Pd2CoF6 (P42/mnm)

The starting structure is that of Li2CrF6 (P21/c), with Cr replaced by Co, and Li replaced by Pd.

VASP relaxed the atoms and the lattice in PBE+U, with PBE PAW potentials (F, Co, Pd), a 520 eV cutoff, Gaussian smearing of 0.05 eV, U = 3.32 eV on Co d and 5×5×5 k-points along the computed cell's own vectors. r2SCAN was run once at that geometry, with no U, from the same starting spins. The spins are collinear and spin–orbit coupling is left out, so no moment has an orbital part. An atom's moment is the part within a sphere round it, so the atoms' moments needn't add up to the cell's. In a test, such moments on V to Ni lay typically 0.2 to 0.4 μB from measured ordered moments. In a test, a search of spin orders like the one below ended with antiparallel spins for three in four known antiferromagnets, and with parallel ones for seven in eight ferromagnets.

Computing times, on virtual CPUs of a shared server
Method | k-points | Work | Runs | Total CPU time
PBE+U (VASP) | 5×5×5 | 1 cell of 18 atoms, relaxed | 3 | 7 h
r2SCAN (VASP) | 5×5×5 | 1 cell of 18 atoms, fixed geometry | 1 | 8.9 h
A total includes any relaxation, mostly from another method's geometry, and further runs for band edges, spin states, other properties or references, whose cells and meshes can differ.

The PBE+U formation energy is against the pure elements, each relaxed by the same method but with no U on Co. It includes the fitted corrections of Wang et al. (2021) that the Materials Project uses: −0.462 eV for each F and −1.638 eV for each Co. In a test on known compounds, such values lay typically 0.05 eV per atom from measured enthalpies, and over 0.18 in one case of ten. It doesn't show whether the crystal is stable against other compounds.

The crystal is tetragonal, P42/mnm (No. 136), with a = 4.950 Å, c = 10.074 Å. These and the sites are of the conventional cell, and the computed one has 18 atoms.

Element | Site | Position | Spin moment in PBE+U (μB) | Spin moment in r2SCAN (μB)
F | 8j | 0.1873, 0.1873, 0.1566 | 0.12 | 0.10
F | 4g | 0.2924, 0.7076, 0 | 0.12 | 0.10
Co | 2a | 0, 0, 0 | −2.71 | −2.68
Pd | 4e | 0, 0, 0.3335 | 1.47 | 1.55

Net spin moment of the 18-atom cell: PBE+U gives 2.00 μB, r2SCAN gives 2.00 μB
Formation energy: PBE+U gives −1.716 eV/atom
Volume: PBE+U gives 13.71 Å³ per atom

In PBE+U the state given has antiparallel spins that don't cancel, and a gap at the computed k-points. Its spins started with sizes of 4 μB on Co. The crystal was first relaxed from a start with parallel spins, and one other pattern of signs was then tried at that geometry. The first state is the one given. The other had antiparallel spins that cancel, and lay 1498 meV per atom of Co above it. An order that wasn't tried may lie lower. The relaxation kept the symmetry of the atoms and their starting spins. Any distortions of under 0.02 Å were then averaged out. The crystal started in the space group P21/c and ended in P42/mnm.